Relaxed structures: Cu2HgGeS4

In Cu2HgGeS4, one Hg atom in 4 was replaced by Ni or As. All runs used one cell of 32 atoms, in which the atoms and the lattice relaxed.

Cu2HgGeS4 (I-42m), relaxed in HISS:
{"group": "I-42m", "cell": {"a": 5.487, "c": 10.577}, "sites": [["Cu", "4d", 0, 0.5, 0.25], ["Ge", "2b", 0, 0, 0.5], ["Hg", "2a", 0, 0, 0], ["S", "8i", 0.2244, 0.2244, 0.6301]]}

Ni substituting for Hg in Cu2HgGeS4 (I-42m), 1 in 4, spin-polarized, relaxed in r2SCAN:
{"group": "I-4m2", "cell": {"a": 7.691, "c": 20.943}, "sites": [["Cu", "16j", 0.2398, 0.2471, 0.1219], ["Ge", "4e", 0, 0, 0.2531], ["Ge", "4f", 0, 0.5, 0.5004], ["Hg", "2b", 0, 0, 0.5], ["Hg", "2c", 0, 0.5, 0.25], ["Hg", "2d", 0, 0.5, 0.75], ["Ni", "2a", 0, 0, 0], ["S", "8i", 0, 0.2231, 0.8164], ["S", "8i", 0, 0.23, 0.3207], ["S", "8i", 0, 0.2519, 0.0584], ["S", "8i", 0, 0.2745, 0.5686]]}

Ni substituting for Hg in Cu2HgGeS4 (I-42m), 1 in 4, spin-polarized, relaxed in PBEsol:
{"group": "I-4m2", "cell": {"a": 7.613, "c": 20.864}, "sites": [["Cu", "16j", 0.2393, 0.2465, 0.1217], ["Ge", "4e", 0, 0, 0.2536], ["Ge", "4f", 0, 0.5, 0.0005], ["Hg", "2b", 0, 0, 0.5], ["Hg", "2c", 0, 0.5, 0.25], ["Hg", "2d", 0, 0.5, 0.75], ["Ni", "2a", 0, 0, 0], ["S", "8i", 0, 0.2252, 0.8172], ["S", "8i", 0, 0.2333, 0.3221], ["S", "8i", 0, 0.2449, 0.0585], ["S", "8i", 0, 0.2728, 0.5691]]}

Ni substituting for Hg in Cu2HgGeS4 (I-42m), 1 in 4, spin-polarized, relaxed in r2SCAN+rVV10:
{"group": "I-4m2", "cell": {"a": 7.659, "c": 20.834}, "sites": [["Cu", "16j", 0.2395, 0.2471, 0.1219], ["Ge", "4e", 0, 0, 0.2533], ["Ge", "4f", 0, 0.5, 0.5004], ["Hg", "2b", 0, 0, 0.5], ["Hg", "2c", 0, 0.5, 0.25], ["Hg", "2d", 0, 0.5, 0.75], ["Ni", "2a", 0, 0, 0], ["S", "8i", 0, 0.2232, 0.8165], ["S", "8i", 0, 0.2305, 0.3209], ["S", "8i", 0, 0.2512, 0.0583], ["S", "8i", 0, 0.2743, 0.5688]]}

As substituting for Hg in Cu2HgGeS4 (I-42m), 1 in 4, spin-polarized, relaxed in r2SCAN:
{"group": "I-4m2", "cell": {"a": 7.881, "c": 20.53}, "sites": [["As", "2a", 0, 0, 0], ["Cu", "16j", 0.2456, 0.2471, 0.1241], ["Ge", "4e", 0, 0, 0.2519], ["Ge", "4f", 0, 0.5, 0.5019], ["Hg", "2b", 0, 0, 0.5], ["Hg", "2c", 0, 0.5, 0.25], ["Hg", "2d", 0, 0.5, 0.75], ["S", "8i", 0, 0.2232, 0.8169], ["S", "8i", 0, 0.2271, 0.3194], ["S", "8i", 0, 0.2724, 0.0643], ["S", "8i", 0, 0.2744, 0.569]]}

As substituting for Hg in Cu2HgGeS4 (I-42m), 1 in 4, spin-polarized, relaxed in PBEsol:
{"group": "I-4m2", "cell": {"a": 7.808, "c": 20.478}, "sites": [["As", "2a", 0, 0, 0], ["Cu", "16j", 0.2464, 0.2468, 0.1242], ["Ge", "4e", 0, 0, 0.2522], ["Ge", "4f", 0, 0.5, 0.5015], ["Hg", "2b", 0, 0, 0.5], ["Hg", "2c", 0, 0.5, 0.25], ["Hg", "2d", 0, 0.5, 0.75], ["S", "8i", 0, 0.2257, 0.8175], ["S", "8i", 0, 0.2301, 0.3204], ["S", "8i", 0, 0.2694, 0.0657], ["S", "8i", 0, 0.272, 0.5696]]}

As substituting for Hg in Cu2HgGeS4 (I-42m), 1 in 4, spin-polarized, relaxed in r2SCAN+rVV10:
{"group": "I-4m2", "cell": {"a": 7.858, "c": 20.368}, "sites": [["As", "2a", 0, 0, 0], ["Cu", "16j", 0.2455, 0.2471, 0.1241], ["Ge", "4e", 0, 0, 0.252], ["Ge", "4f", 0, 0.5, 0.502], ["Hg", "2b", 0, 0, 0.5], ["Hg", "2c", 0, 0.5, 0.25], ["Hg", "2d", 0, 0.5, 0.75], ["S", "8i", 0, 0.2234, 0.817], ["S", "8i", 0, 0.2275, 0.3196], ["S", "8i", 0, 0.2723, 0.0645], ["S", "8i", 0, 0.2741, 0.5692]]}

As substituting for Hg in Cu2HgGeS4 (I-42m), 1 in 4, spin-polarized, relaxed in HISS:
{"group": "I-4m2", "cell": {"a": 7.871, "c": 20.563}, "sites": [["As", "2a", 0, 0, 0], ["Cu", "16j", 0.2445, 0.2472, 0.1236], ["Ge", "4e", 0, 0, 0.2517], ["Ge", "4f", 0, 0.5, 0.5019], ["Hg", "2b", 0, 0, 0.5], ["Hg", "2c", 0, 0.5, 0.25], ["Hg", "2d", 0, 0.5, 0.75], ["S", "8i", 0, 0.2225, 0.8147], ["S", "8i", 0, 0.2261, 0.3168], ["S", "8i", 0, 0.2735, 0.0604], ["S", "8i", 0, 0.2746, 0.5669]]}
